ScIrCoGa (F-43m)

The starting structure is a calculated one from the Open Quantum Materials Database.

Our DFT code relaxed the cell in r2SCAN, with our DFT code's soft PAW datasets, plane waves to 500 eV, Gaussian smearing of 0.1 eV. A copy was also relaxed with the hybrid HSE06 (our DFT code).

Computing times, on virtual CPUs of a shared AMD EPYC server
Method | k-points | One run
r2SCAN (our DFT code) | 11×11×11 | 31 s on 1 CPU
LAK (VASP) | 11×11×11 | not given
HSE06 (our DFT code) | 9×9×9 | 43 s on 4 CPUs
PBEsol+DMFT (w2dynamics) | 18×18×18 | not given
One run is the wall time to compute the 4-atom cell from scratch, at fixed geometry with those k-points, plus any analysis of its bands, orbitals and charges, which differs between methods. DMFT's k-points and times are for primitive cells, which can have fewer atoms, and one run covers its bands and all the iterations of its loop.

The properties listed below are for a state with no moment on Co. The plasma energy is the unscreened one, from the bands' slopes on the Fermi surface, which was sampled on a fine grid of its own, and not on the k-mesh. It is not the plasmon's energy, which is shifted by transitions between bands. Among metals that have been measured, Drude fits to optical data mostly come within 10% of such values for simple and noble metals. They are up to about 40% lower for transition metals and their compounds, and lower still for strongly correlated ones. Spin-orbit coupling can matter with Ir: in tests on metals with 5d elements, it lowered the plasma energy by 5% typically and 17% at most. The resistivity is only the part that phonons cause in a perfect, ordered crystal, by the Boltzmann equation with harmonic phonons and no thermal expansion. In tests, half of 74 compounds measured 1.1 to 2 times r2SCAN's value, or 1.2 to 2.1 times PBEsol's, in part from their defects. A quarter measured more, carbides often several times as much, and a few about a third less than was computed. Spin-orbit coupling is left out, and can matter with Ir: in tests with Ta, W, Re, Ir and Pt, leaving it out put the resistivity 4 to 36% low. HSE06 tends to make a metal's bands too wide and its moments too large, so a GGA is often nearer to measurement.

The crystal is cubic, F-43m (No. 216), with a = 6.090 Å. Its sites are Sc 4a (0, 0, 0); Co 4c (1/4, 1/4, 1/4); Ga 4b (0, 0, 1/2); Ir 4d (1/4, 1/4, 3/4).

Method | Formation energy (eV/atom) | Volume per atom (Å³) | Resistivity from phonons at 300 K (mean over directions), in μΩ cm | Drude plasma energy (mean over directions), in eV
r2SCAN | −0.625 | 14.12 | 9.7 | 2.25
HSE06 | −0.668 | 14.09 | n/a | n/a

It has no band gap in r2SCAN. It has none in HSE06 either. Dynamical mean-field theory (PBEsol+DMFT in w2dynamics; U = 7.3 eV and J = 0.88 eV on Co d) describes the paramagnet at 600 K. Such results depend on U and J. The paramagnet is a Fermi liquid. It has a mass enhancement of 1.4 and no large unscreened d moment.

At 0 K, r2SCAN finds no imaginary vibration in a supercell of 256 atoms.